Relaxed structures: La4Bi3

The amount of Mg in La4Bi3 was varied, by putting it in place of one Bi atom in cells of 28 and 14 atoms. In each cell the atoms and the lattice relaxed.

La4Bi3 (I-43d), relaxed in PBE (VASP):
{"group": "I-43d", "cell": {"a": 9.886}, "sites": [["Bi", "12b", 0, 0.25, 0.875], ["La", "16c", 0.0713, 0.4287, 0.5713]]}

Mg substituting for Bi in La4Bi3 (I-43d), 8.33% Mg, relaxed in PBE (VASP):
{"group": "P-4", "cell": {"a": 9.871, "c": 9.93}, "sites": [["Bi", "1b", 0, 0, 0.5], ["Bi", "2g", 0, 0.5, 0.2534], ["Bi", "4h", 0.1264, 0.7528, 0.8748], ["Bi", "4h", 0.2508, 0.3768, 0.6276], ["La", "4h", 0.0706, 0.6794, 0.5554], ["La", "4h", 0.0733, 0.8189, 0.1968], ["La", "4h", 0.1716, 0.4302, 0.9483], ["La", "4h", 0.3199, 0.4248, 0.3072], ["Mg", "1c", 0.5, 0.5, 0]]}

Mg substituting for Bi in La4Bi3 (I-43d), 8.33% Mg, relaxed in r2SCAN (VASP):
{"group": "P-4", "cell": {"a": 9.871, "c": 9.942}, "sites": [["Bi", "1b", 0, 0, 0.5], ["Bi", "2g", 0, 0.5, 0.2533], ["Bi", "4h", 0.1257, 0.7528, 0.8745], ["Bi", "4h", 0.2501, 0.3773, 0.6265], ["La", "4h", 0.0706, 0.6805, 0.5557], ["La", "4h", 0.0729, 0.8182, 0.1959], ["La", "4h", 0.1737, 0.4307, 0.9471], ["La", "4h", 0.3198, 0.4261, 0.3066], ["Mg", "1c", 0.5, 0.5, 0]]}

Mg substituting for Bi in La4Bi3 (I-43d), 16.7% Mg, relaxed in PBE (VASP):
{"group": "I-4", "cell": {"a": 9.856, "c": 9.963}, "sites": [["Bi", "2a", 0, 0, 0], ["Bi", "8g", 0.1253, 0.2542, 0.622], ["La", "8g", 0.0686, 0.1716, 0.3033], ["La", "8g", 0.0779, 0.3176, 0.9431], ["Mg", "2c", 0, 0.5, 0.25]]}

Mg substituting for Bi in La4Bi3 (I-43d), 16.7% Mg, relaxed in r2SCAN (VASP):
{"group": "I-4", "cell": {"a": 9.855, "c": 9.985}, "sites": [["Bi", "2a", 0, 0, 0], ["Bi", "8g", 0.1244, 0.2533, 0.6228], ["La", "8g", 0.0687, 0.1746, 0.3039], ["La", "8g", 0.0766, 0.3175, 0.9435], ["Mg", "2c", 0, 0.5, 0.25]]}
